Relaxed structures: Sc3In2GaN6

Films of Sc3In2GaN6 with (010) faces were cut to different thicknesses. Each has the bulk's composition, and bare surfaces. Indices refer to the conventional cell of the ordered crystal (C2/m). On the hexagonal axes of the simpler crystal in which Ga and In aren't told apart, (010) is of the type {11-20}. The in-plane lattice was held at the bulk's, and all atoms relaxed.

The (010) surface of Sc3In2GaN6 (C2/m), 4.8 Å film, relaxed in PBEsol:
12
Lattice="5.4169 0.0001 0 -1.891 5.2215 0 0 0 16.2148" pbc="T T F"
In 2.725 0.006 6.507
N 0.939 1.354 6.622
Sc -0.928 2.617 6.606
N 2.621 3.88 6.622
Sc 0.017 0.006 8.107
N 3.716 1.419 8.107
Ga 1.78 2.617 8.107
N -0.156 3.815 8.107
N 0.939 1.354 9.593
Sc -0.928 2.617 9.608
N 2.621 3.88 9.593
In 2.725 0.006 9.708

The (010) surface of Sc3In2GaN6 (C2/m), 9.6 Å film, relaxed in PBEsol:
24
Lattice="5.4169 0.0001 0 -1.891 5.2215 0 0 0 21.0273" pbc="T T F"
In 2.725 0.006 6.546
N 0.908 1.34 6.623
Sc -0.928 2.617 6.645
N 2.652 3.894 6.623
Ga 1.78 2.617 7.892
N 3.64 1.397 8.044
N -0.08 3.837 8.044
Sc 0.017 0.006 8.051
N 0.85 1.303 9.698
N 2.71 3.931 9.698
In 2.725 0.006 9.752
Sc -0.928 2.617 9.764
Sc 0.017 0.006 11.264
N 3.656 1.32 11.33
In 1.78 2.617 11.275
N -0.096 3.914 11.33
N 0.865 1.226 12.983
Sc -0.928 2.617 12.976
N 2.695 4.008 12.983
Ga 2.725 0.006 13.136
Sc 0.017 0.006 14.382
N 3.598 1.283 14.404
N -0.038 3.951 14.404
In 1.78 2.617 14.481

The (010) surface of Sc3In2GaN6 (C2/m), 14.4 Å film, relaxed in PBEsol:
36
Lattice="5.4169 0.0001 0 -1.891 5.2215 0 0 0 25.8397" pbc="T T F"
In 2.725 0.006 6.539
N 0.914 1.342 6.627
Sc -0.928 2.617 6.645
N 2.646 3.892 6.627
Ga 1.78 2.617 7.924
Sc 0.017 0.006 8.057
N 3.65 1.398 8.056
N -0.09 3.836 8.056
In 2.725 0.006 9.726
N 0.86 1.32 9.679
Sc -0.928 2.617 9.746
N 2.7 3.914 9.679
Sc 0.017 0.006 11.318
In 1.78 2.617 11.297
N 3.661 1.304 11.364
N -0.101 3.93 11.364
Ga 2.725 0.006 12.92
N 0.931 1.229 12.92
Sc -0.928 2.617 12.92
N 2.629 4.005 12.92
Sc 0.017 0.006 14.521
N 3.661 1.304 14.476
In 1.78 2.617 14.543
N -0.101 3.93 14.476
In 2.725 0.006 16.114
Sc -0.928 2.617 16.094
N 0.86 1.32 16.161
N 2.7 3.914 16.161
Sc 0.017 0.006 17.782
N 3.65 1.398 17.784
N -0.09 3.836 17.784
Ga 1.78 2.617 17.915
N 0.914 1.342 19.212
Sc -0.928 2.617 19.194
N 2.646 3.892 19.212
In 2.725 0.006 19.3
